KAgZn3S3O (Cm)

This crystal was modelled from KLiZn3O4 (Cm) by replacing Li by Ag, then replacing 75% of the O by S in an ordered pattern.

Method
Our DFT code relaxed the cell in HSE06, with our DFT code's soft PAW datasets, plane waves to 420 eV, Gaussian smearing of 0.02 eV, and energies, forces and stresses corrected to twice the k-points along each axis by r2SCAN's change. A copy was also relaxed with r2SCAN (our DFT code) and the machine-learned potential SevenNet-0.

Computing times, on virtual CPUs of a shared AMD EPYC server
Method | k-points | One run
HSE06 (our DFT code) | 5×5×5 | 2.3 min on 2 CPUs
r2SCAN (our DFT code) | 8×8×8 | 4.5 min on 1 CPU
G0W0@PBE (VASP) | 3×3×3 | not given
evGW0@r2SCAN (VASP) | 3×3×3 | not given
SevenNet-0 | n/a | under 1 s on 1 CPU
One run is the wall time to compute the 9-atom cell from scratch, at fixed geometry with those k-points, plus any analysis of its bands, orbitals and charges, which differs between methods. Semilocal runs correct the energies, forces and stresses of HSE06 (our DFT code) for a coarse k-mesh, and a single run's time leaves them out.

The formation energy's elemental references include the S8 molecule. The HSE06 k-mesh is coarse, which can put its gap about 0.05 eV off.

Properties
Property | HSE06 | r2SCAN | SevenNet-0
Band gap (eV) | 1.49 | 0.92 | n/a
Formation energy (eV/atom) | −0.890 | −0.943 | −0.809
Volume per atom (Å³) | 20.14 | 19.73 | 20.08
Harmonic-mean electron mass (m_e) | n/a | 0.272 | n/a

In HSE06 the gap is nearly direct. The self-consistent evGW0@r2SCAN in the program VASP gives a band gap of 1.80 eV. SOGGA typically makes a semiconductor's gap 1.2 eV too narrow. SOGGA in the program VASP disagrees on the band gap, giving 0.38 eV. PBEsol in our DFT code disagrees on the band gap, giving 0.49 eV.

Stability
At 0 K, HSE06 finds no imaginary vibration at the zone centre, though PBEsol in our DFT code finds it unstable against strain.

Structure
The crystal is monoclinic (Cm). Its primitive cell in extended XYZ format, in Å:
9
Lattice="0 0 -3.7221 -4.9571 5.3284 1.8611 4.4358 5.0578 1.8611" pbc="T T T"
Ag 0.661 6.729 1.861
S -1.627 7.787 1.861
S -2.325 4.357 0
S 2.255 6.093 0
O 0.59 3.499 -1.861
K -0.459 10.225 0
Zn 1.224 3.9 0
Zn -1.736 6.507 0
Zn -1.321 3.3 -1.861